Relaxed structures: Ba3Mg2Cu2As4

In Ba3Mg2Cu2As4, every As atom was replaced by P or Bi. Each began in the structure of Ba3Mg2Cu2As4, and the atoms and the lattice relaxed within its symmetry.

Ba3Mg2Cu2As4 (P-3m1), relaxed in WC (SIESTA):
{"group": "P-3m1", "cell": {"a": 4.391, "c": 16.659}, "sites": [["As", "2d", "1/3", "2/3", 0.1335], ["As", "2d", "1/3", "2/3", 0.6072], ["Ba", "1a", 0, 0, 0], ["Ba", "2c", 0, 0, 0.2671], ["Cu", "2d", "1/3", "2/3", 0.866], ["Mg", "2d", "1/3", "2/3", 0.4427]]}

Ba3Mg2Cu2P4 (P-3m1), relaxed in r2SCAN (our DFT code):
{"group": "P-3m1", "cell": {"a": 4.276, "c": 16.757}, "sites": [["Ba", "1a", 0, 0, 0], ["Ba", "2c", 0, 0, 0.2707], ["Cu", "2d", "1/3", "2/3", 0.8645], ["Mg", "2d", "1/3", "2/3", 0.4443], ["P", "2d", "1/3", "2/3", 0.1353], ["P", "2d", "1/3", "2/3", 0.6018]]}

Ba3Mg2Cu2P4 (P-3m1), relaxed in WC (SIESTA):
{"group": "P-3m1", "cell": {"a": 4.26, "c": 16.506}, "sites": [["Ba", "1a", 0, 0, 0], ["Ba", "2c", 0, 0, 0.269], ["Cu", "2d", "1/3", "2/3", 0.8653], ["Mg", "2d", "1/3", "2/3", 0.4432], ["P", "2d", "1/3", "2/3", 0.1344], ["P", "2d", "1/3", "2/3", 0.6048]]}

Ba3Mg2Cu2Bi4 (P-3m1), relaxed in HSE06 (our DFT code):
{"group": "P-3m1", "cell": {"a": 4.806, "c": 17.818}, "sites": [["Ba", "1a", 0, 0, 0], ["Ba", "2c", 0, 0, 0.2656], ["Bi", "2d", "1/3", "2/3", 0.1327], ["Bi", "2d", "1/3", "2/3", 0.61], ["Cu", "2d", "1/3", "2/3", 0.8666], ["Mg", "2d", "1/3", "2/3", 0.4434]]}

Ba3Mg2Cu2Bi4 (P-3m1), relaxed in WC (SIESTA):
{"group": "P-3m1", "cell": {"a": 4.765, "c": 17.417}, "sites": [["Ba", "1a", 0, 0, 0], ["Ba", "2c", 0, 0, 0.2623], ["Bi", "2d", "1/3", "2/3", 0.1307], ["Bi", "2d", "1/3", "2/3", 0.6141], ["Cu", "2d", "1/3", "2/3", 0.8673], ["Mg", "2d", "1/3", "2/3", 0.4427]]}

Ba3Mg2Cu2P4 (P-3m1), held on the lattice of Ba3Mg2Cu2As4, relaxed in HSE06 (our DFT code):
{"group": "P-3m1", "cell": {"a": 4.427, "c": 16.885}, "sites": [["Ba", "1a", 0, 0, 0], ["Ba", "2c", 0, 0, 0.2707], ["Cu", "2d", "1/3", "2/3", 0.8644], ["Mg", "2d", "1/3", "2/3", 0.4441], ["P", "2d", "1/3", "2/3", 0.1354], ["P", "2d", "1/3", "2/3", 0.6016]]}

Ba3Mg2Cu2P4 (P-3m1), held on the lattice of Ba3Mg2Cu2As4, relaxed in PBEsol (our DFT code):
{"group": "P-3m1", "cell": {"a": 4.365, "c": 16.723}, "sites": [["Ba", "1a", 0, 0, 0], ["Ba", "2c", 0, 0, 0.2698], ["Cu", "2d", "1/3", "2/3", 0.8648], ["Mg", "2d", "1/3", "2/3", 0.4434], ["P", "2d", "1/3", "2/3", 0.1349], ["P", "2d", "1/3", "2/3", 0.6033]]}

Ba3Mg2Cu2P4 (P-3m1), held on the lattice of Ba3Mg2Cu2As4, relaxed in r2SCAN (our DFT code):
{"group": "P-3m1", "cell": {"a": 4.405, "c": 16.969}, "sites": [["Ba", "1a", 0, 0, 0], ["Ba", "2c", 0, 0, 0.2707], ["Cu", "2d", "1/3", "2/3", 0.8645], ["Mg", "2d", "1/3", "2/3", 0.4442], ["P", "2d", "1/3", "2/3", 0.1354], ["P", "2d", "1/3", "2/3", 0.6012]]}

Ba3Mg2Cu2P4 (P-3m1), held on the lattice of Ba3Mg2Cu2As4, relaxed in WC (SIESTA):
{"group": "P-3m1", "cell": {"a": 4.391, "c": 16.659}, "sites": [["Ba", "1a", 0, 0, 0], ["Ba", "2c", 0, 0, 0.2687], ["Cu", "2d", "1/3", "2/3", 0.8654], ["Mg", "2d", "1/3", "2/3", 0.4429], ["P", "2d", "1/3", "2/3", 0.1343], ["P", "2d", "1/3", "2/3", 0.6044]]}
